Relaxed structures: Cd5Zn3S8

In Cd5Zn3S8, one Cd atom in 15 (site 2 of 5) was replaced by Ga, Ag or In. All runs used one cell of 48 atoms, in which the atoms and the lattice relaxed.

Cd5Zn3S8 (P3m1), relaxed in r2SCAN+D3(BJ)+SOC:
{"group": "P3m1", "cell": {"a": 3.986, "c": 26.479}, "sites": [["Cd", "1b", "1/3", "2/3", 0.4919], ["Cd", "1b", "1/3", "2/3", 0.7553], ["Cd", "1c", "2/3", "1/3", 0.36], ["Cd", "1c", "2/3", "1/3", 0.6236], ["Cd", "1c", "2/3", "1/3", 0.887], ["S", "1b", "1/3", "2/3", 0.1507], ["S", "1b", "1/3", "2/3", 0.397], ["S", "1b", "1/3", "2/3", 0.6604], ["S", "1b", "1/3", "2/3", 0.9235], ["S", "1c", "2/3", "1/3", 0.0368], ["S", "1c", "2/3", "1/3", 0.2647], ["S", "1c", "2/3", "1/3", 0.5287], ["S", "1c", "2/3", "1/3", 0.7921], ["Zn", "1b", "1/3", "2/3", 0.0111], ["Zn", "1b", "1/3", "2/3", 0.2386], ["Zn", "1c", "2/3", "1/3", 0.1247]]}

Ga substituting for Cd (site 2 of 5) in Cd5Zn3S8 (P3m1), 1 in 15, relaxed in r2SCAN:
{"group": "P31m", "cell": {"a": 6.93, "c": 26.632}, "sites": [["Cd", "1a", 0, 0, 0.3589], ["Cd", "1a", 0, 0, 0.8892], ["Cd", "2b", "1/3", "2/3", 0.3607], ["Cd", "2b", "1/3", "2/3", 0.6226], ["Cd", "2b", "1/3", "2/3", 0.8859], ["Cd", "3c", 0, 0.6713, 0.7551], ["Cd", "3c", 0, 0.6715, 0.4923], ["Ga", "1a", 0, 0, 0.625], ["S", "1a", 0, 0, 0.0364], ["S", "1a", 0, 0, 0.2642], ["S", "1a", 0, 0, 0.5374], ["S", "1a", 0, 0, 0.7936], ["S", "2b", "1/3", "2/3", 0.0367], ["S", "2b", "1/3", "2/3", 0.2652], ["S", "2b", "1/3", "2/3", 0.5285], ["S", "2b", "1/3", "2/3", 0.7901], ["S", "3c", 0, 0.6642, 0.9232], ["S", "3c", 0, 0.6666, 0.1506], ["S", "3c", 0, 0.6692, 0.398], ["S", "3c", 0, 0.6895, 0.6578], ["Zn", "1a", 0, 0, 0.1245], ["Zn", "2b", "1/3", "2/3", 0.1247], ["Zn", "3c", 0, 0.6658, 0.2386], ["Zn", "3c", 0, 0.6659, 0.011]]}

Ga substituting for Cd (site 2 of 5) in Cd5Zn3S8 (P3m1), 1 in 15, relaxed in PBEsol:
{"group": "P31m", "cell": {"a": 6.877, "c": 26.398}, "sites": [["Cd", "1a", 0, 0, 0.3592], ["Cd", "1a", 0, 0, 0.8888], ["Cd", "2b", "1/3", "2/3", 0.361], ["Cd", "2b", "1/3", "2/3", 0.6226], ["Cd", "2b", "1/3", "2/3", 0.8856], ["Cd", "3c", 0, 0.6709, 0.4924], ["Cd", "3c", 0, 0.6712, 0.7549], ["Ga", "1a", 0, 0, 0.6249], ["S", "1a", 0, 0, 0.0362], ["S", "1a", 0, 0, 0.2645], ["S", "1a", 0, 0, 0.5365], ["S", "1a", 0, 0, 0.7933], ["S", "2b", "1/3", "2/3", 0.0365], ["S", "2b", "1/3", "2/3", 0.2656], ["S", "2b", "1/3", "2/3", 0.5285], ["S", "2b", "1/3", "2/3", 0.7899], ["S", "3c", 0, 0.6642, 0.9228], ["S", "3c", 0, 0.6666, 0.1508], ["S", "3c", 0, 0.6692, 0.398], ["S", "3c", 0, 0.6872, 0.6579], ["Zn", "1a", 0, 0, 0.1247], ["Zn", "2b", "1/3", "2/3", 0.1249], ["Zn", "3c", 0, 0.6658, 0.2391], ["Zn", "3c", 0, 0.6659, 0.0109]]}

Ga substituting for Cd (site 2 of 5) in Cd5Zn3S8 (P3m1), 1 in 15, relaxed in r2SCAN+D3(BJ)+SOC:
{"group": "P31m", "cell": {"a": 6.885, "c": 26.532}, "sites": [["Cd", "1a", 0, 0, 0.3585], ["Cd", "1a", 0, 0, 0.8893], ["Cd", "2b", "1/3", "2/3", 0.3605], ["Cd", "2b", "1/3", "2/3", 0.6224], ["Cd", "2b", "1/3", "2/3", 0.8858], ["Cd", "3c", 0, 0.3279, 0.4921], ["Cd", "3c", 0, 0.3286, 0.755], ["Ga", "1a", 0, 0, 0.6251], ["S", "1a", 0, 0, 0.0365], ["S", "1a", 0, 0, 0.264], ["S", "1a", 0, 0, 0.5376], ["S", "1a", 0, 0, 0.7939], ["S", "2b", "1/3", "2/3", 0.0368], ["S", "2b", "1/3", "2/3", 0.2651], ["S", "2b", "1/3", "2/3", 0.5285], ["S", "2b", "1/3", "2/3", 0.7903], ["S", "3c", 0, 0.311, 0.6581], ["S", "3c", 0, 0.3306, 0.3979], ["S", "3c", 0, 0.3334, 0.1506], ["S", "3c", 0, 0.3361, 0.9234], ["Zn", "1a", 0, 0, 0.1246], ["Zn", "2b", "1/3", "2/3", 0.1247], ["Zn", "3c", 0, 0.3342, 0.0112], ["Zn", "3c", 0, 0.3343, 0.2385]]}

Ag substituting for Cd (site 2 of 5) in Cd5Zn3S8 (P3m1), 1 in 15, relaxed in r2SCAN:
{"group": "P31m", "cell": {"a": 6.92, "c": 26.652}, "sites": [["Ag", "1a", 0, 0, 0.6229], ["Cd", "1a", 0, 0, 0.3605], ["Cd", "1a", 0, 0, 0.8868], ["Cd", "2b", "1/3", "2/3", 0.36], ["Cd", "2b", "1/3", "2/3", 0.6239], ["Cd", "2b", "1/3", "2/3", 0.8868], ["Cd", "3c", 0, 0.6665, 0.7544], ["Cd", "3c", 0, 0.6698, 0.4922], ["S", "1a", 0, 0, 0.0368], ["S", "1a", 0, 0, 0.2651], ["S", "1a", 0, 0, 0.5294], ["S", "1a", 0, 0, 0.792], ["S", "2b", "1/3", "2/3", 0.0369], ["S", "2b", "1/3", "2/3", 0.2648], ["S", "2b", "1/3", "2/3", 0.5291], ["S", "2b", "1/3", "2/3", 0.792], ["S", "3c", 0, 0.666, 0.3972], ["S", "3c", 0, 0.6667, 0.9235], ["S", "3c", 0, 0.6667, 0.1508], ["S", "3c", 0, 0.6711, 0.6602], ["Zn", "1a", 0, 0, 0.1246], ["Zn", "2b", "1/3", "2/3", 0.1247], ["Zn", "3c", 0, 0.6667, 0.011], ["Zn", "3c", 0, 0.6669, 0.2386]]}

Ag substituting for Cd (site 2 of 5) in Cd5Zn3S8 (P3m1), 1 in 15, relaxed in PBEsol:
{"group": "P31m", "cell": {"a": 6.862, "c": 26.412}, "sites": [["Ag", "1a", 0, 0, 0.377], ["Cd", "1a", 0, 0, 0.1138], ["Cd", "1a", 0, 0, 0.6392], ["Cd", "2b", "1/3", "2/3", 0.1137], ["Cd", "2b", "1/3", "2/3", 0.3759], ["Cd", "2b", "1/3", "2/3", 0.6396], ["Cd", "3c", 0, 0.3299, 0.5075], ["Cd", "3c", 0, 0.3335, 0.246], ["S", "1a", 0, 0, 0.2085], ["S", "1a", 0, 0, 0.4698], ["S", "1a", 0, 0, 0.7346], ["S", "1a", 0, 0, 0.9634], ["S", "2b", "1/3", "2/3", 0.2084], ["S", "2b", "1/3", "2/3", 0.4707], ["S", "2b", "1/3", "2/3", 0.7348], ["S", "2b", "1/3", "2/3", 0.9634], ["S", "3c", 0, 0.3272, 0.3402], ["S", "3c", 0, 0.3333, 0.077], ["S", "3c", 0, 0.3333, 0.849], ["S", "3c", 0, 0.3338, 0.6024], ["Zn", "1a", 0, 0, 0.8752], ["Zn", "2b", "1/3", "2/3", 0.8752], ["Zn", "3c", 0, 0.3331, 0.7609], ["Zn", "3c", 0, 0.3333, 0.9892]]}

Ag substituting for Cd (site 2 of 5) in Cd5Zn3S8 (P3m1), 1 in 15, relaxed in r2SCAN+D3(BJ)+SOC:
{"group": "P31m", "cell": {"a": 6.875, "c": 26.545}, "sites": [["Ag", "1a", 0, 0, 0.3775], ["Cd", "1a", 0, 0, 0.1133], ["Cd", "1a", 0, 0, 0.6398], ["Cd", "2b", "1/3", "2/3", 0.1133], ["Cd", "2b", "1/3", "2/3", 0.3762], ["Cd", "2b", "1/3", "2/3", 0.6403], ["Cd", "3c", 0, 0.3305, 0.508], ["Cd", "3c", 0, 0.3334, 0.2457], ["S", "1a", 0, 0, 0.2078], ["S", "1a", 0, 0, 0.4706], ["S", "1a", 0, 0, 0.735], ["S", "1a", 0, 0, 0.9631], ["S", "2b", "1/3", "2/3", 0.2078], ["S", "2b", "1/3", "2/3", 0.4708], ["S", "2b", "1/3", "2/3", 0.7353], ["S", "2b", "1/3", "2/3", 0.963], ["S", "3c", 0, 0.3284, 0.3398], ["S", "3c", 0, 0.3332, 0.8491], ["S", "3c", 0, 0.3333, 0.0763], ["S", "3c", 0, 0.334, 0.6028], ["Zn", "1a", 0, 0, 0.8753], ["Zn", "2b", "1/3", "2/3", 0.8753], ["Zn", "3c", 0, 0.333, 0.7614], ["Zn", "3c", 0, 0.3334, 0.9889]]}

In substituting for Cd (site 2 of 5) in Cd5Zn3S8 (P3m1), 1 in 15, relaxed in r2SCAN:
{"group": "P31m", "cell": {"a": 6.947, "c": 26.76}, "sites": [["Cd", "1a", 0, 0, 0.3588], ["Cd", "1a", 0, 0, 0.8886], ["Cd", "2b", "1/3", "2/3", 0.3586], ["Cd", "2b", "1/3", "2/3", 0.6221], ["Cd", "2b", "1/3", "2/3", 0.8886], ["Cd", "3c", 0, 0.6643, 0.4899], ["Cd", "3c", 0, 0.6666, 0.7576], ["In", "1a", 0, 0, 0.6233], ["S", "1a", 0, 0, 0.037], ["S", "1a", 0, 0, 0.264], ["S", "1a", 0, 0, 0.5281], ["S", "1a", 0, 0, 0.7935], ["S", "2b", "1/3", "2/3", 0.037], ["S", "2b", "1/3", "2/3", 0.2638], ["S", "2b", "1/3", "2/3", 0.5282], ["S", "2b", "1/3", "2/3", 0.7935], ["S", "3c", 0, 0.6665, 0.3958], ["S", "3c", 0, 0.6667, 0.1504], ["S", "3c", 0, 0.6667, 0.9244], ["S", "3c", 0, 0.6681, 0.6614], ["Zn", "1a", 0, 0, 0.1246], ["Zn", "2b", "1/3", "2/3", 0.1246], ["Zn", "3c", 0, 0.6667, 0.0117], ["Zn", "3c", 0, 0.6668, 0.2379]]}

In substituting for Cd (site 2 of 5) in Cd5Zn3S8 (P3m1), 1 in 15, relaxed in PBEsol:
{"group": "P31m", "cell": {"a": 6.894, "c": 26.516}, "sites": [["Cd", "1a", 0, 0, 0.1116], ["Cd", "1a", 0, 0, 0.641], ["Cd", "2b", "1/3", "2/3", 0.1118], ["Cd", "2b", "1/3", "2/3", 0.378], ["Cd", "2b", "1/3", "2/3", 0.641], ["Cd", "3c", 0, 0.3331, 0.2426], ["Cd", "3c", 0, 0.3358, 0.51], ["In", "1a", 0, 0, 0.3765], ["S", "1a", 0, 0, 0.2068], ["S", "1a", 0, 0, 0.4719], ["S", "1a", 0, 0, 0.7357], ["S", "1a", 0, 0, 0.9632], ["S", "2b", "1/3", "2/3", 0.2069], ["S", "2b", "1/3", "2/3", 0.4719], ["S", "2b", "1/3", "2/3", 0.7358], ["S", "2b", "1/3", "2/3", 0.9632], ["S", "3c", 0, 0.3332, 0.3388], ["S", "3c", 0, 0.3333, 0.6039], ["S", "3c", 0, 0.3333, 0.8495], ["S", "3c", 0, 0.3335, 0.0761], ["Zn", "1a", 0, 0, 0.8752], ["Zn", "2b", "1/3", "2/3", 0.8752], ["Zn", "3c", 0, 0.3333, 0.7616], ["Zn", "3c", 0, 0.3333, 0.9884]]}

In substituting for Cd (site 2 of 5) in Cd5Zn3S8 (P3m1), 1 in 15, relaxed in r2SCAN+D3(BJ)+SOC:
{"group": "P31m", "cell": {"a": 6.901, "c": 26.666}, "sites": [["Cd", "1a", 0, 0, 0.1115], ["Cd", "1a", 0, 0, 0.6415], ["Cd", "2b", "1/3", "2/3", 0.1114], ["Cd", "2b", "1/3", "2/3", 0.378], ["Cd", "2b", "1/3", "2/3", 0.6418], ["Cd", "3c", 0, 0.3336, 0.2424], ["Cd", "3c", 0, 0.3357, 0.5104], ["In", "1a", 0, 0, 0.3768], ["S", "1a", 0, 0, 0.2063], ["S", "1a", 0, 0, 0.4721], ["S", "1a", 0, 0, 0.7361], ["S", "1a", 0, 0, 0.9628], ["S", "2b", "1/3", "2/3", 0.2061], ["S", "2b", "1/3", "2/3", 0.4718], ["S", "2b", "1/3", "2/3", 0.7364], ["S", "2b", "1/3", "2/3", 0.9628], ["S", "3c", 0, 0.3324, 0.3383], ["S", "3c", 0, 0.3332, 0.0753], ["S", "3c", 0, 0.3333, 0.8496], ["S", "3c", 0, 0.3336, 0.6043], ["Zn", "1a", 0, 0, 0.8753], ["Zn", "2b", "1/3", "2/3", 0.8753], ["Zn", "3c", 0, 0.3332, 0.7622], ["Zn", "3c", 0, 0.3333, 0.9881]]}
